Relaxed structures: RuRh5

Films of RuRh5 with (100) faces were cut to different thicknesses. Each has the bulk's composition, and bare surfaces. The in-plane lattice was held at the bulk's, and all atoms relaxed.

The (100) surface of RuRh5 (C2/m), 5.7 Å film, relaxed in PBEsol (Quantum ESPRESSO):
6
Lattice="2.6712 0 0 0 5.3454 0 0 0 16.751" pbc="T T F"
Rh 0 2.688 6.578
Rh 0 5.328 6.578
Rh 1.336 1.335 8.375
Ru 1.336 4.008 8.375
Rh 0 2.688 10.173
Rh 0 5.328 10.173

The (100) surface of RuRh5 (C2/m), 11.3 Å film, relaxed in PBEsol (Quantum ESPRESSO):
12
Lattice="2.6712 0 0 0 5.3454 0 0 0 22.4181" pbc="T T F"
Rh 0 2.684 6.579
Rh 0 5.326 6.577
Rh 1.336 1.332 8.367
Ru 1.336 4.006 8.368
Rh 0 2.677 10.232
Rh 0 5.335 10.246
Rh 1.336 1.328 12.186
Rh 1.336 4.016 12.172
Rh 0 2.673 14.051
Ru 0 5.344 14.05
Rh 1.336 1.321 15.839
Rh 1.336 4.025 15.841

The (100) surface of RuRh5 (C2/m), 17.0 Å film, relaxed in PBEsol (Quantum ESPRESSO):
18
Lattice="2.6712 0 0 0 5.3454 0 0 0 28.0853" pbc="T T F"
Rh 0 2.685 6.574
Rh 0 5.326 6.571
Rh 1.336 1.331 8.363
Ru 1.336 4.008 8.363
Rh 0 2.677 10.231
Rh 0 5.334 10.247
Rh 1.336 1.328 12.19
Rh 1.336 4.015 12.172
Rh 0 2.67 14.043
Ru 0 5.343 14.043
Rh 1.336 1.326 15.914
Rh 1.336 4.013 15.895
Rh 0 0.006 17.838
Rh 0 2.663 17.854
Ru 1.336 1.332 19.722
Rh 1.336 4.009 19.722
Rh 0 0.014 21.514
Rh 0 2.655 21.511

The (100) surface of RuRh5 (C2/m), 22.7 Å film, relaxed in PBEsol (Quantum ESPRESSO):
24
Lattice="2.6712 0 0 0 5.3454 0 0 0 33.7524" pbc="T T F"
Rh 0 2.686 6.571
Rh 0 5.328 6.57
Rh 1.336 1.333 8.362
Ru 1.336 4.009 8.36
Rh 0 2.68 10.229
Rh 0 5.335 10.244
Rh 1.336 1.329 12.188
Rh 1.336 4.017 12.17
Rh 0 2.67 14.041
Ru 0 5.343 14.04
Rh 1.336 1.325 15.915
Rh 1.336 4.013 15.894
Rh 0 0.005 17.837
Rh 0 2.662 17.858
Ru 1.336 1.332 19.712
Rh 1.336 4.006 19.712
Rh 0 0.001 21.565
Rh 0 2.659 21.583
Rh 1.336 1.341 23.509
Rh 1.336 3.995 23.523
Ru 0 2.667 25.392
Rh 0 5.342 25.39
Rh 1.336 1.347 27.182
Rh 1.336 3.989 27.181
